Ge3Si5C4 (Pm)

The starting structure is that of Si (Fd-3m), with 1/4 of the Si replaced by Ge and 1/3 of the Si replaced by C in one ordered arrangement.

r2SCAN: meta-GGA DFT (VASP), gave the structure
MACE-MPA-0: machine-learned potential, relaxed for itself

Computing times, on virtual CPUs of a shared server
Method | k-points | One run
r2SCAN (VASP) | 6×10×3 | not given
r2SCAN (GPAW) | 6×10×3 | 2.3 min on 6 CPUs
MACE-MPA-0 | n/a | under 1 s on 1 CPU
One run is the wall time to compute the 12-atom cell from scratch, at fixed geometry with those k-points, plus any analysis of its bands, orbitals and charges, which differs between methods.

A machine-learned potential finds that this structure, once disturbed, distorts and gains at least 7 meV per atom. The density of states is a broadened average over interpolated bands, and can be 20% or more from the value at the Fermi level itself. The formation energy's elemental references include diamond-cubic C.

The crystal is monoclinic (Pm). Its primitive cell in POSCAR format:
Ge3Si5C4
1.0
0 -0.2101 4.8672
3.0013 0 0
0 11.1776 0.0356
C Si Ge
4 5 3
Direct
0.2474 0.5 0.628
0.2033 0.5 0.3105
0.7955 0 0.1925
0.9807 0.5 0.2086
0.5834 0 0.0435
0.6931 0 0.8386
0.4603 0 0.6534
0.7218 0 0.488
0.0798 0.5 0.4748
0.1774 0.5 0.0458
0.0891 0.5 0.8101
0.4683 0 0.306

Property | r2SCAN | MACE-MPA-0
Formation energy (eV/atom) | 0.573 | 0.454
Volume per atom (Å³) | 13.61 | 13.78
Bulk modulus (GPa) | n/a | 121
Density of states within 0.4 eV of E_F (states/eV per atom) | 0.16 | n/a

It has no band gap in r2SCAN. The tight-binding model GFN1-xTB has no result, as it relaxes the parent to another structure.

At 0 K, MACE-MPA-0 finds it unstable, with imaginary vibration in a supercell of 48 atoms (down to 139i cm⁻¹). In r2SCAN it is unstable against its elements.